Relaxed structures: CdSe

In CdSe, every Se atom was replaced by S or Te. Each began in the structure of CdSe, and the atoms and the lattice relaxed within its symmetry.

CdSe (P63mc), relaxed in PBE+D3 (GPAW):
{"group": "P6_3mc", "cell": {"a": 4.314, "c": 7.052}, "sites": [["Cd", "2b", "1/3", "2/3", 0.0003], ["Se", "2b", "1/3", "2/3", 0.3756]]}

CdTe (P63mc), relaxed in PBE+D3 (GPAW):
{"group": "P6_3mc", "cell": {"a": 4.593, "c": 7.545}, "sites": [["Cd", "2b", "1/3", "2/3", 0.001], ["Te", "2b", "1/3", "2/3", 0.3749]]}
